Relaxed structures: Mo3Si

In Mo3Si, one Mo atom in 24 was replaced by Na, Co or Cu. All runs used one cell of 32 atoms, in which the atoms and the lattice relaxed.

Mo3Si (Pm-3n), relaxed in HSE12s:
{"group": "Pm-3n", "cell": {"a": 4.851}, "sites": [["Mo", "6d", 0, 0.25, 0.5], ["Si", "2a", 0, 0, 0]]}

Na substituting for Mo in Mo3Si (Pm-3n), 1 in 24, relaxed in r2SCAN:
{"group": "I-4m2", "cell": {"a": 9.786, "c": 9.784}, "sites": [["Mo", "2b", 0, 0, 0.5], ["Mo", "2c", 0, 0.5, 0.25], ["Mo", "2d", 0, 0.5, 0.75], ["Mo", "4e", 0, 0, 0.2523], ["Mo", "4f", 0, 0.5, 0.0009], ["Mo", "16j", 0.1249, 0.2499, 0.6253], ["Mo", "16j", 0.1253, 0.2511, 0.1268], ["Na", "2a", 0, 0, 0], ["Si", "8i", 0, 0.2492, 0.3764], ["Si", "8i", 0, 0.2492, 0.8754]]}

Na substituting for Mo in Mo3Si (Pm-3n), 1 in 24, relaxed in PBEsol:
{"group": "I-4m2", "cell": {"a": 9.737, "c": 9.739}, "sites": [["Mo", "2a", 0, 0, 0], ["Mo", "2b", 0, 0, 0.5], ["Mo", "2c", 0, 0.5, 0.25], ["Mo", "4e", 0, 0, 0.2509], ["Mo", "4f", 0, 0.5, 0.0024], ["Mo", "16j", 0.1249, 0.2501, 0.1247], ["Mo", "16j", 0.1252, 0.2489, 0.6232], ["Na", "2d", 0, 0.5, 0.75], ["Si", "8i", 0, 0.2509, 0.3737], ["Si", "8i", 0, 0.251, 0.8746]]}

Na substituting for Mo in Mo3Si (Pm-3n), 1 in 24, relaxed in HSE06:
{"group": "I-4m2", "cell": {"a": 9.739, "c": 9.735}, "sites": [["Mo", "2b", 0, 0, 0.5], ["Mo", "2c", 0, 0.5, 0.25], ["Mo", "2d", 0, 0.5, 0.75], ["Mo", "4e", 0, 0, 0.2523], ["Mo", "4f", 0, 0.5, 0.0009], ["Mo", "16j", 0.1248, 0.2498, 0.6254], ["Mo", "16j", 0.1255, 0.2512, 0.1268], ["Na", "2a", 0, 0, 0], ["Si", "8i", 0, 0.2488, 0.8759], ["Si", "8i", 0, 0.249, 0.3764]]}

Na substituting for Mo in Mo3Si (Pm-3n), 1 in 24, relaxed in HSE12s:
{"group": "I-4m2", "cell": {"a": 9.718, "c": 9.714}, "sites": [["Mo", "2b", 0, 0, 0.5], ["Mo", "2c", 0, 0.5, 0.25], ["Mo", "2d", 0, 0.5, 0.75], ["Mo", "4e", 0, 0, 0.2523], ["Mo", "4f", 0, 0.5, 0.0008], ["Mo", "16j", 0.1248, 0.2498, 0.6254], ["Mo", "16j", 0.1255, 0.2513, 0.1268], ["Na", "2a", 0, 0, 0], ["Si", "8i", 0, 0.2489, 0.8758], ["Si", "8i", 0, 0.249, 0.3763]]}

Co substituting for Mo in Mo3Si (Pm-3n), 1 in 24, spin-polarized, relaxed in r2SCAN:
{"group": "I-4m2", "cell": {"a": 9.753, "c": 9.732}, "sites": [["Co", "2a", 0, 0, 0], ["Mo", "2b", 0, 0, 0.5], ["Mo", "2c", 0, 0.5, 0.25], ["Mo", "2d", 0, 0.5, 0.75], ["Mo", "4e", 0, 0, 0.249], ["Mo", "4f", 0, 0.5, 0.5004], ["Mo", "16j", 0.1244, 0.2502, 0.6259], ["Mo", "16j", 0.125, 0.249, 0.1253], ["Si", "8i", 0, 0.2447, 0.8779], ["Si", "8i", 0, 0.2495, 0.3757]]}

Co substituting for Mo in Mo3Si (Pm-3n), 1 in 24, spin-polarized, relaxed in PBEsol:
{"group": "I-4m2", "cell": {"a": 9.702, "c": 9.68}, "sites": [["Co", "2a", 0, 0, 0], ["Mo", "2b", 0, 0, 0.5], ["Mo", "2c", 0, 0.5, 0.25], ["Mo", "2d", 0, 0.5, 0.75], ["Mo", "4e", 0, 0, 0.2483], ["Mo", "4f", 0, 0.5, 0.5005], ["Mo", "16j", 0.1245, 0.25, 0.626], ["Mo", "16j", 0.1249, 0.2493, 0.1252], ["Si", "8i", 0, 0.245, 0.8783], ["Si", "8i", 0, 0.2496, 0.3757]]}

Co substituting for Mo in Mo3Si (Pm-3n), 1 in 24, spin-polarized, relaxed in HSE06:
{"group": "I-4m2", "cell": {"a": 9.712, "c": 9.698}, "sites": [["Co", "2a", 0, 0, 0], ["Mo", "2b", 0, 0, 0.5], ["Mo", "2c", 0, 0.5, 0.25], ["Mo", "2d", 0, 0.5, 0.75], ["Mo", "4e", 0, 0, 0.2498], ["Mo", "4f", 0, 0.5, 0], ["Mo", "16j", 0.1244, 0.2503, 0.6257], ["Mo", "16j", 0.1252, 0.2487, 0.1256], ["Si", "8i", 0, 0.245, 0.8775], ["Si", "8i", 0, 0.2492, 0.3758]]}

Co substituting for Mo in Mo3Si (Pm-3n), 1 in 24, spin-polarized, relaxed in HSE12s (doubtful):
{"group": "I-4m2", "cell": {"a": 9.695, "c": 9.688}, "sites": [["Co", "2a", 0, 0, 0], ["Mo", "2b", 0, 0, 0.5], ["Mo", "2c", 0, 0.5, 0.25], ["Mo", "2d", 0, 0.5, 0.75], ["Mo", "4e", 0, 0, 0.2508], ["Mo", "4f", 0, 0.5, 0.0002], ["Mo", "16j", 0.1245, 0.2503, 0.6255], ["Mo", "16j", 0.1255, 0.2488, 0.1258], ["Si", "8i", 0, 0.2458, 0.8769], ["Si", "8i", 0, 0.2494, 0.3758]]}

Cu substituting for Mo in Mo3Si (Pm-3n), 1 in 24, relaxed in r2SCAN:
{"group": "I-4m2", "cell": {"a": 9.756, "c": 9.756}, "sites": [["Cu", "2a", 0, 0, 0], ["Mo", "2b", 0, 0, 0.5], ["Mo", "2c", 0, 0.5, 0.25], ["Mo", "2d", 0, 0.5, 0.75], ["Mo", "4e", 0, 0, 0.2519], ["Mo", "4f", 0, 0.5, 0.5001], ["Mo", "16j", 0.1246, 0.2501, 0.6259], ["Mo", "16j", 0.1252, 0.2492, 0.1256], ["Si", "8i", 0, 0.2447, 0.8773], ["Si", "8i", 0, 0.2497, 0.3761]]}

Cu substituting for Mo in Mo3Si (Pm-3n), 1 in 24, relaxed in PBEsol:
{"group": "I-4m2", "cell": {"a": 9.71, "c": 9.711}, "sites": [["Cu", "2d", 0, 0.5, 0.75], ["Mo", "2a", 0, 0, 0], ["Mo", "2b", 0, 0, 0.5], ["Mo", "2c", 0, 0.5, 0.25], ["Mo", "4e", 0, 0, 0.2499], ["Mo", "4f", 0, 0.5, 0.002], ["Mo", "16j", 0.1246, 0.2499, 0.1241], ["Mo", "16j", 0.1252, 0.2507, 0.6243], ["Si", "8i", 0, 0.2503, 0.3739], ["Si", "8i", 0, 0.2553, 0.8728]]}

Cu substituting for Mo in Mo3Si (Pm-3n), 1 in 24, relaxed in HSE06:
{"group": "I-4m2", "cell": {"a": 9.712, "c": 9.712}, "sites": [["Cu", "2a", 0, 0, 0], ["Mo", "2b", 0, 0, 0.5], ["Mo", "2c", 0, 0.5, 0.25], ["Mo", "2d", 0, 0.5, 0.75], ["Mo", "4e", 0, 0, 0.2524], ["Mo", "4f", 0, 0.5, 0.5], ["Mo", "16j", 0.1245, 0.2501, 0.6259], ["Mo", "16j", 0.1255, 0.2493, 0.1257], ["Si", "8i", 0, 0.2447, 0.8775], ["Si", "8i", 0, 0.2496, 0.3761]]}

Cu substituting for Mo in Mo3Si (Pm-3n), 1 in 24, relaxed in HSE12s:
{"group": "I-4m2", "cell": {"a": 9.691, "c": 9.693}, "sites": [["Cu", "2d", 0, 0.5, 0.75], ["Mo", "2a", 0, 0, 0], ["Mo", "2b", 0, 0, 0.5], ["Mo", "2c", 0, 0.5, 0.25], ["Mo", "4e", 0, 0, 0.25], ["Mo", "4f", 0, 0.5, 0.0026], ["Mo", "16j", 0.1245, 0.2499, 0.1241], ["Mo", "16j", 0.1256, 0.2506, 0.6242], ["Si", "8i", 0, 0.2503, 0.3739], ["Si", "8i", 0, 0.255, 0.8726]]}
